Crystal record: CaHfFe10 (P6/mmm)

CaHfFe10 was derived from CaHfCo10 (P6/mmm; itself made from LaZn5 by substitution) by replacing Co by Fe.

Structure relaxed by PBE in the program VASP. Relaxed separately: the machine-learned potential MACE-MPA-0.

Computing times, on virtual CPUs of a shared server
Method | k-points | One run
PBE (VASP) | 8×8×4 | 2.6 min on 8 CPUs
MACE-MPA-0 | n/a | under 1 s on 1 CPU
One run is the wall time to compute the 12-atom cell from scratch, at fixed geometry with those k-points, plus any analysis of its bands, orbitals and charges, which differs between methods.

The density of states is a broadened average over interpolated bands, and can be 20% or more from the value at the Fermi level itself. The spins were started parallel, and another order may lie lower.

{"space_group": "P6/mmm (No. 191)", "abc_angstrom": [4.887, 4.887, 7.898], "angles": [90, 90, 120], "sites": [["Ca", "1b", 0, 0, 0.5], ["Fe", "6i", 0, 0.5, 0.2469], ["Fe", "2c", 0.3333, 0.6667, 0], ["Fe", "2d", 0.3333, 0.6667, 0.5], ["Hf", "1a", 0, 0, 0]]}

Formation energy (eV/atom): PBE gives 0.048, MACE-MPA-0 gives 0.058
Spin moment per atom (μB): PBE gives 1.54
Volume per atom (Å³): PBE gives 13.61, MACE-MPA-0 gives 14.16
Bulk modulus (GPa): MACE-MPA-0 gives 115
Density of states within 0.4 eV of E_F (states/eV per atom): PBE gives 1.00

It has no band gap in PBE, and the states at the Fermi level are mainly Fe d.

At 0 K, MACE-MPA-0 finds no imaginary vibration in a supercell of 48 atoms. In PBE it is unstable against its elements.